Relaxed structures: CdZnSSe

One point defect at a time was put into CdZnSSe: Se-on-S antisite; Zn vacancy; S-on-Se antisite. The perfect cell has 32 atoms. Its lattice was held, and the atoms relaxed.

A neutral Se-on-S antisite in CdZnSSe (Pmc21), 32-atom cell, relaxed in PBEsol (VASP):
32
Lattice="7.0431 0 -6.6677 -7.0431 0 -6.6677 0 7.9879 6.6677" pbc="T T T"
Zn 2.297 0.001 -10.062
Cd -1.145 1.997 -9.994
Se 2.481 4.003 -7.628
Se -1.243 1.997 -7.388
Zn 4.745 0.012 -6.747
Zn -2.348 4.078 -6.698
Cd 1.142 5.973 -6.569
Cd 1.23 1.997 -6.545
Se -2.476 4.007 -4.268
Se 4.564 4.003 -4.312
Se -2.479 7.979 -4.312
S -5.781 1.997 -4.081
S 1.242 5.992 -4.051
S 1.263 1.997 -4.028
Zn -4.746 3.993 -3.395
Zn 2.311 4.002 -3.389
Cd -1.149 1.997 -3.268
Cd -1.153 6.006 -3.243
Se 2.451 4.017 -0.953
Se -4.592 7.965 -0.953
Se 2.481 7.979 -0.961
S -1.236 1.997 -0.738
S -1.243 5.97 -0.725
S 5.8 6.012 -0.725
Zn -2.298 3.982 -0.079
Zn -2.348 7.904 -0.031
Cd 1.165 1.997 0.067
Cd 1.142 6.009 0.099
Se -2.476 7.975 2.399
S 1.242 5.99 2.617
Zn 2.311 7.979 3.279
Cd -1.153 5.976 3.425

A neutral Zn vacancy in CdZnSSe (Pmc21), 32-atom cell, spin-polarized, relaxed in PBEsol (VASP):
31
Lattice="7.0431 0 -6.6677 -7.0431 0 -6.6677 0 7.9879 6.6677" pbc="T T T"
Zn 2.326 0 -10.036
Cd -1.202 1.903 -9.963
Se -4.544 0 -7.828
Se 2.465 0 -7.595
Se 2.47 3.976 -7.63
S -1.244 1.983 -7.407
Zn -2.391 0 -6.733
Zn -2.289 3.983 -6.735
Zn 4.749 0 -6.632
Cd 1.218 6.077 -6.625
Cd 1.137 2.006 -6.493
Se -2.44 0 -4.265
Se -2.467 3.981 -4.281
Se 4.576 4.007 -4.281
Se 4.341 0 -4.236
S -5.815 1.944 -4.079
S 1.228 6.044 -4.079
S 1.297 2.052 -4.021
Zn -4.784 3.953 -3.427
Zn 2.259 4.035 -3.427
Cd -1.202 6.085 -3.295
Cd -1.06 2.011 -3.244
Se 2.47 4.012 -0.962
S -1.232 1.988 -0.703
S -1.244 6.005 -0.739
S 5.811 6 -0.703
Zn -2.289 4.005 -0.067
Cd 1.218 1.911 0.043
Cd 1.137 5.982 0.175
S 1.297 5.936 2.647
Cd -1.06 5.976 3.424

A neutral S-on-Se antisite in CdZnSSe (Pmc21), 32-atom cell, relaxed in PBEsol (VASP):
32
Lattice="7.0431 0 -6.6677 -7.0431 0 -6.6677 0 7.9879 6.6677" pbc="T T T"
Se -2.482 0 -10.935
Zn 2.307 0 -10.058
Cd -1.136 1.997 -9.923
S -4.569 0 -7.622
Se 2.461 0 -7.616
Se 2.465 3.984 -7.62
S -1.264 1.989 -7.395
Zn -2.389 0 -6.776
Zn 4.729 0 -6.715
Zn -2.297 4.005 -6.738
Cd 1.134 1.989 -6.555
Cd 1.2 6.041 -6.626
Se -2.483 0 -4.319
Se -2.467 3.997 -4.294
Se 4.576 3.991 -4.294
S -5.788 1.99 -4.086
S 1.255 5.998 -4.086
S 1.252 1.984 -4.025
Zn -4.739 3.987 -3.399
Zn 2.304 4.001 -3.399
Zn 2.318 0 -3.294
Cd -1.164 1.989 -3.253
Cd -1.136 5.991 -3.256
Se 2.465 4.003 -0.952
S -1.227 1.981 -0.721
S -1.264 5.999 -0.727
S 5.816 6.007 -0.721
Zn -2.297 3.983 -0.07
Cd 1.2 1.946 0.042
Cd 1.134 5.999 0.113
S 1.252 6.004 2.643
Cd -1.164 5.999 3.415
